Crystal record: DyNiAs (P63/mmc)

The starting structure is Materials Project mp-1212806.

VASP relaxed the atoms and the lattice in PBE, with PBE PAW potentials (Ni_pv, As, Dy_3), a 520 eV cutoff, Gaussian smearing of 0.1 eV and 8×8×2 k-points along the computed cell's own vectors. The spins are collinear and spin–orbit coupling is left out, so no moment has an orbital part. An atom's moment is the part within a sphere round it, so the atoms' moments needn't add up to the cell's.

Computing times, on virtual CPUs of a shared Intel Xeon server
Method | k-points | Work | Runs | Total CPU time
PBE (VASP) | 8×8×2 | 1 cell of 12 atoms, relaxed | 7 | 6 h
A total includes any relaxation, mostly from another method's geometry, and further runs for band edges, spin states, other properties or references, whose cells and meshes can differ.

The 4f electrons of Dy are frozen in the core, as in Dy³⁺, so no computed moment includes theirs. By Hund's rules the free ion has 10 μB, from spin and orbit together, and a crystal's field can lower that. The PBE formation energy is against the pure elements, each relaxed by the same method, and has no fitted corrections. In a test on known compounds, such values lay typically 0.05 eV per atom from measured enthalpies, and over 0.18 in one case of ten. It doesn't show whether the crystal is stable against other compounds.

The crystal is hexagonal, P63/mmc (No. 194), with a = 4.062 Å, c = 15.311 Å. These and the sites are of the conventional cell, and the computed one has 12 atoms.

Element | Site | Position | Spin moment in PBE, without the 4f electrons of Dy (μB)
Ni | 4f | 1/3, 2/3, 0.1334 | 0.00
As | 4f | 2/3, 1/3, 0.1208 | 0.00
Dy | 2b | 0, 0, 1/4 | 0.00
Dy | 2a | 0, 0, 0 | 0.00

Net spin moment of the 12-atom cell, without the 4f electrons of Dy: PBE gives 0.00 μB
Formation energy: PBE gives −1.061 eV/atom
Volume: PBE gives 18.23 Å³ per atom

In PBE the state given has no atom with a moment of 0.1 μB or more, and no gap or one of under 0.1 eV. Its spins started with sizes of 1.5 μB on Ni. The crystal was first relaxed from a start with parallel spins, and two other patterns of signs were then tried at that geometry. Both ended with much the same moments as the first. An order that wasn't tried may lie lower. The relaxation kept the symmetry of the atoms and their starting spins. Any distortions of under 0.02 Å were then averaged out.